Relaxed structures: In3GaAs3Sb

One point defect at a time was put into In3GaAs3Sb: Ga vacancy; In-on-Sb antisite. The perfect cell has 32 atoms. Its lattice was held, and the atoms relaxed.

In3GaAs3Sb (R3m), relaxed in r2SCAN+rVV10:
{"group": "R3m", "cell": {"a": 4.306, "c": 42.16}, "sites": [["As", "3a", 0, 0, 0.001], ["As", "3a", 0, 0, 0.2511], ["As", "3a", 0, 0, 0.5012], ["Ga", "3a", 0, 0, 0.059], ["In", "3a", 0, 0, 0.3136], ["In", "3a", 0, 0, 0.5637], ["In", "3a", 0, 0, 0.8136], ["Sb", "3a", 0, 0, 0.7467]]}

A neutral Ga vacancy in In3GaAs3Sb (R3m), 32-atom cell, relaxed in r2SCAN:
{"group": "R3m", "cell": {"a": 8.65, "c": 42.348}, "sites": [["As", "3a", 0, 0, 0.4991], ["As", "3a", 0, 0, 0.7489], ["As", "3a", 0, 0, 0.9906], ["As", "9b", 0.0005, 0.5002, 0.4993], ["As", "9b", 0.0017, 0.5008, 0.9992], ["As", "9b", 0.0022, 0.5011, 0.7482], ["Ga", "9b", 0.169, 0.3381, 0.2744], ["In", "3a", 0, 0, 0.1871], ["In", "3a", 0, 0, 0.4356], ["In", "3a", 0, 0, 0.686], ["In", "9b", 0, 0.5, 0.4365], ["In", "9b", 0.0125, 0.5063, 0.6849], ["In", "9b", 0.1668, 0.3336, 0.5212], ["Sb", "3a", 0, 0, 0.2543], ["Sb", "9b", 0.1772, 0.3545, 0.5889]]}

A neutral Ga vacancy in In3GaAs3Sb (R3m), 32-atom cell, relaxed in PBEsol:
{"group": "R3m", "cell": {"a": 8.621, "c": 42.182}, "sites": [["As", "3a", 0, 0, 0.4998], ["As", "3a", 0, 0, 0.7489], ["As", "3a", 0, 0, 0.9878], ["As", "9b", 0.0007, 0.5003, 0.4996], ["As", "9b", 0.0021, 0.5011, 0.9989], ["As", "9b", 0.0024, 0.5012, 0.748], ["Ga", "9b", 0.1706, 0.3411, 0.2738], ["In", "3a", 0, 0, 0.1873], ["In", "3a", 0, 0, 0.4358], ["In", "3a", 0, 0, 0.6859], ["In", "9b", 0.0152, 0.5076, 0.6845], ["In", "9b", 0.1667, 0.3333, 0.77], ["In", "9b", 0.1672, 0.3344, 0.5219], ["Sb", "3a", 0, 0, 0.2545], ["Sb", "9b", 0.1835, 0.3671, 0.5897]]}

A neutral Ga vacancy in In3GaAs3Sb (R3m), 32-atom cell, relaxed in r2SCAN+rVV10:
{"group": "R3m", "cell": {"a": 8.612, "c": 42.16}, "sites": [["As", "3a", 0, 0, 0.0103], ["As", "3a", 0, 0, 0.2511], ["As", "3a", 0, 0, 0.5007], ["As", "9b", 0.167, 0.3339, 0.834], ["As", "9b", 0.1676, 0.3352, 0.3342], ["As", "9b", 0.1679, 0.3357, 0.5852], ["Ga", "9b", 0.0058, 0.5029, 0.0591], ["In", "3a", 0, 0, 0.314], ["In", "3a", 0, 0, 0.5644], ["In", "3a", 0, 0, 0.8128], ["In", "9b", 0.0005, 0.5003, 0.8119], ["In", "9b", 0.1667, 0.3334, 0.8968], ["In", "9b", 0.1734, 0.3467, 0.6486], ["Sb", "3a", 0, 0, 0.7457], ["Sb", "9b", 0.026, 0.513, 0.7441]]}

A neutral In-on-Sb antisite in In3GaAs3Sb (R3m), 32-atom cell, relaxed in r2SCAN:
{"group": "R3m", "cell": {"a": 8.65, "c": 42.348}, "sites": [["As", "3a", 0, 0, 0.2493], ["As", "3a", 0, 0, 0.4988], ["As", "3a", 0, 0, 0.9988], ["As", "9b", 0, 0.5, 0.2489], ["As", "9b", 0.1675, 0.3351, 0.3314], ["As", "9b", 0.1677, 0.3354, 0.8329], ["Ga", "3a", 0, 0, 0.4408], ["Ga", "9b", 0, 0.5, 0.4422], ["In", "3a", 0, 0, 0.1876], ["In", "3a", 0, 0, 0.6872], ["In", "3a", 0, 0, 0.752], ["In", "3a", 0, 0, 0.9364], ["In", "9b", 0.0003, 0.5002, 0.9361], ["In", "9b", 0.0006, 0.5003, 0.1866], ["In", "9b", 0.1678, 0.3357, 0.0187], ["Sb", "9b", 0.0003, 0.5001, 0.7529]]}

A neutral In-on-Sb antisite in In3GaAs3Sb (R3m), 32-atom cell, relaxed in PBEsol:
{"group": "R3m", "cell": {"a": 8.621, "c": 42.182}, "sites": [["As", "3a", 0, 0, 0.2494], ["As", "3a", 0, 0, 0.4988], ["As", "3a", 0, 0, 0.9989], ["As", "9b", 0.1667, 0.3333, 0.5823], ["As", "9b", 0.1676, 0.3353, 0.3316], ["As", "9b", 0.1677, 0.3354, 0.8329], ["Ga", "3a", 0, 0, 0.4407], ["Ga", "9b", 0.0002, 0.5001, 0.442], ["In", "3a", 0, 0, 0.1877], ["In", "3a", 0, 0, 0.6871], ["In", "3a", 0, 0, 0.7521], ["In", "3a", 0, 0, 0.9364], ["In", "9b", 0.0002, 0.5001, 0.9361], ["In", "9b", 0.0007, 0.5003, 0.1866], ["In", "9b", 0.1678, 0.3355, 0.0188], ["Sb", "9b", 0.0004, 0.5002, 0.7528]]}

A neutral In-on-Sb antisite in In3GaAs3Sb (R3m), 32-atom cell, relaxed in r2SCAN+rVV10:
{"group": "R3m", "cell": {"a": 8.612, "c": 42.16}, "sites": [["As", "3a", 0, 0, 0.0012], ["As", "3a", 0, 0, 0.2507], ["As", "3a", 0, 0, 0.5012], ["As", "9b", 0.0018, 0.5009, 0.5019], ["As", "9b", 0.0021, 0.501, 0.0004], ["As", "9b", 0.1667, 0.3333, 0.5845], ["Ga", "3a", 0, 0, 0.0592], ["Ga", "9b", 0.1669, 0.3339, 0.3912], ["In", "3a", 0, 0, 0.3124], ["In", "3a", 0, 0, 0.5636], ["In", "3a", 0, 0, 0.748], ["In", "3a", 0, 0, 0.8128], ["In", "9b", 0.0023, 0.5012, 0.8146], ["In", "9b", 0.1668, 0.3336, 0.8972], ["In", "9b", 0.167, 0.334, 0.6467], ["Sb", "9b", 0.1669, 0.3338, 0.0805]]}
